Relaxed structures: InGa2Al3N6

In InGa2Al3N6, every In atom was replaced by Sc or Y. Each began in the structure of InGa2Al3N6, and the atoms and the lattice relaxed within its symmetry.

ScGa2Al3N6 (Cm), relaxed in PBE (VASP):
{"group": "Cm", "cell": {"a": 16.83, "b": 3.22, "c": 5.152, "beta": 90.36}, "sites": [["Al", "2a", 0.115, 0, 0.9965], ["Al", "2a", 0.2226, 0, 0.4994], ["Al", "2a", 0.3855, 0.5, 0.5039], ["Ga", "2a", 0.0587, 0.5, 0.4992], ["Ga", "2a", 0.2737, 0.5, 0.0005], ["N", "2a", 0.0652, 0.5, 0.8826], ["N", "2a", 0.1149, 0, 0.3691], ["N", "2a", 0.2198, 0, 0.8707], ["N", "2a", 0.2763, 0.5, 0.3875], ["N", "2a", 0.3815, 0.5, 0.8701], ["N", "2a", 0.4417, 0, 0.4074], ["Sc", "2a", 0.4451, 0, 0.9932]]}

YGa2Al3N6 (Cm), relaxed in PBE (VASP):
{"group": "Cm", "cell": {"a": 17.179, "b": 3.261, "c": 5.201, "beta": 90.9}, "sites": [["Al", "2a", 0.1183, 0, 0.9913], ["Al", "2a", 0.2222, 0, 0.4977], ["Al", "2a", 0.3826, 0.5, 0.5097], ["Ga", "2a", 0.0612, 0.5, 0.4992], ["Ga", "2a", 0.271, 0.5, 0.9988], ["N", "2a", 0.0721, 0.5, 0.875], ["N", "2a", 0.1151, 0, 0.363], ["N", "2a", 0.22, 0, 0.867], ["N", "2a", 0.2749, 0.5, 0.3848], ["N", "2a", 0.3743, 0.5, 0.8674], ["N", "2a", 0.4416, 0, 0.4339], ["Y", "2a", 0.4464, 0, 0.9921]]}
